Relaxed structures: Sn3S2Se4

One point defect at a time was put into a sheet of Sn3S2Se4: Sn vacancy (next to 1 S and 5 Se); Se-on-Sn antisite (next to 4 S and 2 Se); Sn-on-Se antisite (site 2 of 2). The perfect cell has 27 atoms. Its lattice was held, and the atoms relaxed.

A sheet of Sn3S2Se4, relaxed in PBEsol (GPAW):
27
Lattice="8.4735 7.3662 0 -10.6068 3.6821 0 0 0 16.2955" pbc="T T F"
Se -2.449 1.437 6.515
Se -3.16 5.12 6.515
Se -3.871 8.803 6.515
Se -6.048 2.652 6.561
Se -6.759 6.335 6.561
Se 3.137 6.336 6.561
S -9.534 3.889 6.723
S 0.362 3.89 6.723
S -0.349 7.573 6.723
Sn -0.356 1.841 8.148
Sn -3.87 3.073 8.121
Sn -1.067 5.524 8.148
Sn -4.581 6.756 8.121
Sn 5.315 6.756 8.121
Sn -1.778 9.207 8.148
Sn -7.448 4.292 8.174
Sn 2.448 4.293 8.174
Sn 1.737 7.976 8.174
S -1.784 3.476 9.573
S -2.495 7.158 9.573
S 7.401 7.159 9.573
Se -5.27 4.713 9.734
Se 4.625 4.713 9.734
Se 3.914 8.396 9.734
Se 1.738 2.246 9.78
Se 1.027 5.928 9.78
Se 0.316 9.611 9.78

A neutral Sn vacancy (next to 1 S and 5 Se) in a sheet of Sn3S2Se4, 27-atom cell, relaxed in PBEsol (GPAW):
26
Lattice="8.4735 7.3662 0 -10.6068 3.6821 0 0 0 16.2955" pbc="T T F"
Se -2.303 1.388 6.436
Se -3.754 8.903 6.436
Se -3.099 5.132 6.548
S -9.635 3.87 6.6
Se 3.203 6.349 6.693
Se -6.042 2.824 6.845
S 0.488 3.931 6.8
Se -6.69 6.178 6.845
S -0.217 7.581 6.8
Sn -3.678 2.933 7.947
Sn -4.455 6.957 7.947
Sn -0.192 1.79 8.108
Sn -1.645 9.315 8.108
Sn -0.971 5.543 8.199
Sn 5.398 6.772 8.162
Sn 2.54 4.269 8.328
Sn 1.814 8.032 8.328
Se -7.275 4.325 8.698
S -1.78 3.491 9.536
S -2.486 7.146 9.536
S 7.456 7.17 9.575
Se 4.781 4.683 9.793
Se 4.048 8.482 9.793
Se 1.739 2.227 9.932
Se 1.097 5.942 9.897
Se 0.31 9.628 9.932

A neutral Se-on-Sn antisite (next to 4 S and 2 Se) in a sheet of Sn3S2Se4, 27-atom cell, relaxed in PBEsol (GPAW):
27
Lattice="8.4735 7.3662 0 -10.6068 3.6821 0 0 0 16.2955" pbc="T T F"
Se -2.424 1.442 6.519
Se -3.163 5.128 6.526
Se -3.87 8.794 6.526
Se -6.05 2.664 6.554
Se -6.751 6.337 6.576
Se 3.139 6.324 6.554
S -9.564 3.917 6.741
S 0.344 3.853 6.741
S -0.357 7.571 6.714
Se -0.356 1.841 8.148
Sn -3.857 3.069 8.117
Sn -1.066 5.519 8.148
Sn -4.582 6.755 8.143
Sn 5.325 6.765 8.117
Sn -1.779 9.213 8.148
Sn -7.461 4.296 8.178
Sn 2.437 4.284 8.178
Sn 1.738 7.976 8.153
S -1.754 3.448 9.555
S -2.488 7.16 9.582
S 7.418 7.196 9.555
Se -5.268 4.701 9.741
Se 4.624 4.725 9.741
Se 3.907 8.394 9.72
Se 1.713 2.241 9.776
Se 1.026 5.937 9.77
Se 0.318 9.603 9.77

A neutral Sn-on-Se antisite (site 2 of 2) in a sheet of Sn3S2Se4, 27-atom cell, relaxed in PBEsol (GPAW):
27
Lattice="8.4735 7.3662 0 -10.6068 3.6821 0 0 0 16.2955" pbc="T T F"
Se -6.642 6.173 6.21
Se -5.9 2.358 6.422
S 0.072 3.998 6.489
Se -3.246 5.069 6.51
Se 3.203 6.322 6.567
Se -3.892 8.793 6.551
Se -2.289 1.389 6.719
S -9.575 3.804 6.709
S -0.377 7.529 6.79
Sn 2.305 4.053 7.464
Sn -7.363 4.025 7.71
Sn -3.863 3.016 8.128
Sn -4.619 6.734 8.094
Sn -1.145 5.47 8.174
Sn 5.354 6.728 8.246
Sn 1.715 7.833 8.238
Sn -1.798 9.16 8.216
Sn -0.278 1.861 8.52
Se -5.625 4.722 9.565
S -2.548 7.091 9.583
S -2.055 3.645 9.722
S 7.394 6.963 9.741
Se 0.364 9.66 9.708
Se 3.864 8.379 9.774
Se 4.799 4.682 9.91
Se 0.85 5.969 9.985
Sn 2.293 3.666 10.272
